Relaxed structures: AuCu2Sn

One point defect at a time was put into AuCu2Sn: Sn vacancy (site 2 of 2); Au vacancy. The perfect cell has 32 atoms. Its lattice was held, and the atoms relaxed.

A neutral Sn vacancy (site 2 of 2) in AuCu2Sn (Amm2), 32-atom cell, relaxed in PBE (VASP):
{"group": "Cmm2", "cell": {"a": 8.705, "b": 11.896, "c": 10.238}, "sites": [["Au", "8f", 0.2233, 0.1214, 0.603], ["Au", "8f", 0.2436, 0.3808, 0.0888], ["Cu", "2a", 0, 0, 0.0071], ["Cu", "2b", 0, 0.5, 0.1999], ["Cu", "4c", 0.25, 0.25, 0.3818], ["Cu", "4d", 0.2442, 0, 0.8545], ["Cu", "4e", 0, 0.1059, 0.7906], ["Cu", "4e", 0, 0.1522, 0.4314], ["Cu", "4e", 0, 0.2751, 0.6463], ["Cu", "4e", 0, 0.3813, 0.4227], ["Cu", "4e", 0, 0.3914, 0.9218], ["Sn", "2b", 0, 0.5, 0.6807], ["Sn", "4c", 0.25, 0.25, 0.8486], ["Sn", "4d", 0.2282, 0, 0.3467], ["Sn", "4e", 0, 0.2414, 0.1896]]}

A neutral Au vacancy in AuCu2Sn (Amm2), 32-atom cell, relaxed in PBE (VASP):
31
Lattice="-4.3523 5.9479 0 4.3523 5.9479 0 0 0 -10.2379" pbc="T T T"
Cu 0.007 4.728 -9.369
Cu -0.007 10.676 -9.369
Cu -0.001 1.424 -9.248
Cu 0.001 7.372 -9.248
Sn 2.176 3.025 -8.557
Cu 2.176 5.98 -8.569
Cu -2.176 6.094 -8.644
Sn -2.176 3.116 -8.41
Sn -0.077 5.757 -6.832
Sn 0.077 11.705 -6.832
Cu 0.002 2.911 -6.737
Cu -0.002 8.859 -6.737
Au 2.176 7.429 -6.062
Au -2.176 7.34 -5.903
Au 2.176 4.279 -5.813
Cu -0.018 1.577 -4.287
Cu 0.006 4.268 -4.312
Cu 0.018 7.525 -4.287
Cu -0.006 10.216 -4.312
Cu -2.176 3.021 -3.929
Sn -2.176 5.75 -3.516
Cu -2.176 8.769 -3.5
Sn 2.176 5.995 -3.416
Sn -0.089 3.015 -1.856
Sn 0.089 8.963 -1.856
Cu -0.007 0.072 -1.68
Cu 0.007 6.02 -1.68
Au -2.176 7.462 -0.859
Au 2.176 4.56 -0.784
Au -2.176 4.621 -0.706
Au 2.176 7.447 -0.612
